Relaxed structures: ScTe2Sb3Se

Biaxial strain was applied to ScTe2Sb3Se in the (10-10) plane. Positive strain is tensile. Indices refer to the conventional cell of the ordered crystal (R3m). The atoms and the rest of the lattice relaxed, so that the only stress is the imposed one.

ScTe2Sb3Se (R3m), -1% biaxial strain in the (10-10) plane, relaxed in PBE:
{"group": "Cm", "cell": {"a": 7.446, "b": 4.208, "c": 13.253, "beta": 100.33}, "sites": [["Sb", "2a", 0.213, 0.5, 0.1411], ["Sb", "2a", 0.2756, 0, 0.8327], ["Sb", "2a", 0.355, 0.5, 0.5586], ["Sc", "2a", 0.1471, 0, 0.4372], ["Se", "2a", 0.0707, 0.5, 0.721], ["Te", "2a", 0.0026, 0, 0.0068], ["Te", "2a", 0.436, 0, 0.3026]]}

ScTe2Sb3Se (R3m), -2% biaxial strain in the (10-10) plane, relaxed in PBE:
{"group": "Cm", "cell": {"a": 7.533, "b": 4.165, "c": 13.109, "beta": 100.09}, "sites": [["Sb", "2a", 0.2122, 0.5, 0.1405], ["Sb", "2a", 0.274, 0, 0.8333], ["Sb", "2a", 0.357, 0.5, 0.559], ["Sc", "2a", 0.1482, 0, 0.4372], ["Se", "2a", 0.0685, 0.5, 0.7214], ["Te", "2a", 0.0025, 0, 0.0056], ["Te", "2a", 0.4377, 0, 0.3029]]}

ScTe2Sb3Se (R3m), -3% biaxial strain in the (10-10) plane, relaxed in PBE:
{"group": "Cm", "cell": {"a": 7.635, "b": 4.123, "c": 12.964, "beta": 99.87}, "sites": [["Sb", "2a", 0.2109, 0.5, 0.14], ["Sb", "2a", 0.2723, 0, 0.8338], ["Sb", "2a", 0.3595, 0.5, 0.5592], ["Sc", "2a", 0.1495, 0, 0.437], ["Se", "2a", 0.0664, 0.5, 0.722], ["Te", "2a", 0.0021, 0, 0.0048], ["Te", "2a", 0.4393, 0, 0.3032]]}

ScTe2Sb3Se (R3m), -3% biaxial strain in the (10-10) plane, other dimensions held, relaxed in PBE:
{"group": "Cm", "cell": {"a": 7.362, "b": 4.123, "c": 13.009, "beta": 100.87}, "sites": [["Sb", "2a", 0.2126, 0.5, 0.1404], ["Sb", "2a", 0.2746, 0, 0.8345], ["Sb", "2a", 0.3583, 0.5, 0.5614], ["Sc", "2a", 0.1485, 0, 0.4373], ["Se", "2a", 0.0674, 0.5, 0.72], ["Te", "2a", 0.0004, 0, 0.0036], ["Te", "2a", 0.4381, 0, 0.3028]]}
